Relaxed structures: ScAl5N6

In ScAl5N6, every Al atom was replaced by Ga or In. Each began in the structure of ScAl5N6, and the atoms and the lattice relaxed within its symmetry.

ScAl5N6 (P3m1), relaxed in TM (VASP):
{"group": "P3m1", "cell": {"a": 3.162, "c": 15.282}, "sites": [["Al", "1a", 0, 0, 0.5055], ["Al", "1a", 0, 0, 0.8277], ["Al", "1c", "2/3", "1/3", 0.3448], ["Al", "1c", "2/3", "1/3", 0.6666], ["Al", "1c", "2/3", "1/3", 0.9886], ["N", "1a", 0, 0, 0.3072], ["N", "1a", 0, 0, 0.6299], ["N", "1a", 0, 0, 0.9521], ["N", "1c", "2/3", "1/3", 0.1118], ["N", "1c", "2/3", "1/3", 0.4691], ["N", "1c", "2/3", "1/3", 0.791], ["Sc", "1a", 0, 0, 0.1657]]}

ScGa5N6 (P3m1), relaxed in r2SCAN (our DFT code):
{"group": "P3m1", "cell": {"a": 3.231, "c": 15.758}, "sites": [["Ga", "1a", 0, 0, 0.504], ["Ga", "1a", 0, 0, 0.8306], ["Ga", "1c", "2/3", "1/3", 0.3409], ["Ga", "1c", "2/3", "1/3", 0.6673], ["Ga", "1c", "2/3", "1/3", 0.9938], ["N", "1a", 0, 0, 0.3009], ["N", "1a", 0, 0, 0.6283], ["N", "1a", 0, 0, 0.9549], ["N", "1c", "2/3", "1/3", 0.1168], ["N", "1c", "2/3", "1/3", 0.4653], ["N", "1c", "2/3", "1/3", 0.7916], ["Sc", "1a", 0, 0, 0.1656]]}

ScGa5N6 (P3m1), relaxed in PBEsol (our DFT code):
{"group": "P3m1", "cell": {"a": 3.228, "c": 15.741}, "sites": [["Ga", "1a", 0, 0, 0.5037], ["Ga", "1a", 0, 0, 0.8308], ["Ga", "1c", "2/3", "1/3", 0.3404], ["Ga", "1c", "2/3", "1/3", 0.6673], ["Ga", "1c", "2/3", "1/3", 0.9943], ["N", "1a", 0, 0, 0.3004], ["N", "1a", 0, 0, 0.6282], ["N", "1a", 0, 0, 0.9553], ["N", "1c", "2/3", "1/3", 0.1174], ["N", "1c", "2/3", "1/3", 0.4649], ["N", "1c", "2/3", "1/3", 0.7917], ["Sc", "1a", 0, 0, 0.1657]]}

ScGa5N6 (P3m1), relaxed in TM (VASP):
{"group": "P3m1", "cell": {"a": 3.244, "c": 15.801}, "sites": [["Ga", "1a", 0, 0, 0.5041], ["Ga", "1a", 0, 0, 0.8303], ["Ga", "1c", "2/3", "1/3", 0.3413], ["Ga", "1c", "2/3", "1/3", 0.668], ["Ga", "1c", "2/3", "1/3", 0.9926], ["N", "1a", 0, 0, 0.3012], ["N", "1a", 0, 0, 0.6289], ["N", "1a", 0, 0, 0.9544], ["N", "1c", "2/3", "1/3", 0.116], ["N", "1c", "2/3", "1/3", 0.4657], ["N", "1c", "2/3", "1/3", 0.7921], ["Sc", "1a", 0, 0, 0.1654]]}

ScIn5N6 (P3m1), relaxed in PBEsol (our DFT code):
{"group": "P3m1", "cell": {"a": 3.534, "c": 16.904}, "sites": [["In", "1a", 0, 0, 0.4977], ["In", "1a", 0, 0, 0.8355], ["In", "1c", "2/3", "1/3", 0.0045], ["In", "1c", "2/3", "1/3", 0.3287], ["In", "1c", "2/3", "1/3", 0.6666], ["N", "1a", 0, 0, 0.2877], ["N", "1a", 0, 0, 0.626], ["N", "1a", 0, 0, 0.9638], ["N", "1c", "2/3", "1/3", 0.1329], ["N", "1c", "2/3", "1/3", 0.4571], ["N", "1c", "2/3", "1/3", 0.7949], ["Sc", "1a", 0, 0, 0.1646]]}

ScIn5N6 (P3m1), relaxed in TM (VASP):
{"group": "P3m1", "cell": {"a": 3.553, "c": 16.936}, "sites": [["In", "1a", 0, 0, 0.4978], ["In", "1a", 0, 0, 0.8352], ["In", "1c", "2/3", "1/3", 0.004], ["In", "1c", "2/3", "1/3", 0.3291], ["In", "1c", "2/3", "1/3", 0.6665], ["N", "1a", 0, 0, 0.288], ["N", "1a", 0, 0, 0.6264], ["N", "1a", 0, 0, 0.9636], ["N", "1c", "2/3", "1/3", 0.1326], ["N", "1c", "2/3", "1/3", 0.4577], ["N", "1c", "2/3", "1/3", 0.7951], ["Sc", "1a", 0, 0, 0.164]]}

ScGa5N6 (P3m1), held on the lattice of ScAl5N6, relaxed in r2SCAN (our DFT code):
{"group": "P3m1", "cell": {"a": 3.163, "c": 15.274}, "sites": [["Ga", "1a", 0, 0, 0.5034], ["Ga", "1a", 0, 0, 0.8302], ["Ga", "1c", "2/3", "1/3", 0.3403], ["Ga", "1c", "2/3", "1/3", 0.6668], ["Ga", "1c", "2/3", "1/3", 0.9934], ["N", "1a", 0, 0, 0.3016], ["N", "1a", 0, 0, 0.6286], ["N", "1a", 0, 0, 0.9553], ["N", "1c", "2/3", "1/3", 0.1171], ["N", "1c", "2/3", "1/3", 0.4655], ["N", "1c", "2/3", "1/3", 0.792], ["Sc", "1a", 0, 0, 0.166]]}

ScGa5N6 (P3m1), held on the lattice of ScAl5N6, relaxed in PBEsol (our DFT code):
{"group": "P3m1", "cell": {"a": 3.168, "c": 15.247}, "sites": [["Ga", "1a", 0, 0, 0.503], ["Ga", "1a", 0, 0, 0.8303], ["Ga", "1c", "2/3", "1/3", 0.3396], ["Ga", "1c", "2/3", "1/3", 0.6667], ["Ga", "1c", "2/3", "1/3", 0.9938], ["N", "1a", 0, 0, 0.3011], ["N", "1a", 0, 0, 0.6286], ["N", "1a", 0, 0, 0.9558], ["N", "1c", "2/3", "1/3", 0.1178], ["N", "1c", "2/3", "1/3", 0.4652], ["N", "1c", "2/3", "1/3", 0.7922], ["Sc", "1a", 0, 0, 0.1659]]}

ScGa5N6 (P3m1), held on the lattice of ScAl5N6, relaxed in TM (VASP):
{"group": "P3m1", "cell": {"a": 3.163, "c": 15.282}, "sites": [["Ga", "1a", 0, 0, 0.5028], ["Ga", "1a", 0, 0, 0.8304], ["Ga", "1c", "2/3", "1/3", 0.34], ["Ga", "1c", "2/3", "1/3", 0.6665], ["Ga", "1c", "2/3", "1/3", 0.9939], ["N", "1a", 0, 0, 0.3018], ["N", "1a", 0, 0, 0.6281], ["N", "1a", 0, 0, 0.9556], ["N", "1c", "2/3", "1/3", 0.1172], ["N", "1c", "2/3", "1/3", 0.4651], ["N", "1c", "2/3", "1/3", 0.792], ["Sc", "1a", 0, 0, 0.1666]]}
